W3VN4 (Fmm2)

This crystal was modelled from W3MoN4 (Imm2; itself made from WN by substitution) by rearranging the Mo and W atoms into a pattern of space group Fmm2, then replacing Mo by V.

r2SCAN: meta-GGA DFT (VASP), gave the structure
PBEsol: plane-wave DFT (VASP), relaxed for itself
SevenNet-l3i5: machine-learned potential, relaxed for itself

Computing times, on virtual CPUs of a shared AMD EPYC server
Method | k-points | One run
r2SCAN (VASP) | 6×6×6 | not given
r2SCAN (GPAW) | 6×6×6 | 50 min on 8 CPUs
PBEsol (VASP) | 6×6×6 | not given
SevenNet-l3i5 | n/a | 1.4 s on 1 CPU
PBEsol+DMFT (w2dynamics) | 8×8×8 | not given
One run is the wall time to compute the 16-atom cell from scratch, at fixed geometry with those k-points, plus any analysis of its bands, orbitals and charges, which differs between methods. DMFT's k-points and times are for primitive cells, which can have fewer atoms, and one run covers its bands and all the iterations of its loop.

The density of states is a broadened average over interpolated bands, and can be 20% or more from the value at the Fermi level itself.

Orthorhombic, Fmm2 (No. 42), with a = 5.681 Å, b = 11.278 Å, c = 9.845 Å
N 8c (0, 0.2499, 0.457), 8b (1/4, 1/4, 0.205), 8d (0.247, 0, 0.204), 4a (0, 0, 0.958), 4a (0, 0, 0.457)
V 8c (0, 0.1217, 0.125)
W 16e (0.249, 0.1249, 0.371), 8c (0, 0.3726, 0.124)

At 0 K, SevenNet-l3i5 finds no imaginary vibration at the zone centre.

Method | Formation energy (eV/atom) | Volume per atom (Å³) | Bulk modulus (GPa) | Density of states within 0.4 eV of E_F (states/eV per atom)
r2SCAN | −0.524 | 9.86 | n/a | 0.51
PBEsol | −0.625 | 9.70 | n/a | 0.51
SevenNet-l3i5 | −0.393 | 10.09 | 340 | n/a

It has no band gap in r2SCAN, and the states at the Fermi level are mainly W d and V d. Dynamical mean-field theory (PBEsol+DMFT in w2dynamics; U = 5.8 eV and J = 0.64 eV on V d; a static U of 6 eV on N p) describes the paramagnet at 600 K. Such results depend on U and J, and some true Mott insulators stay metals. The paramagnet is a Fermi liquid. It has a mass enhancement of 1.1 and no large unscreened d moment.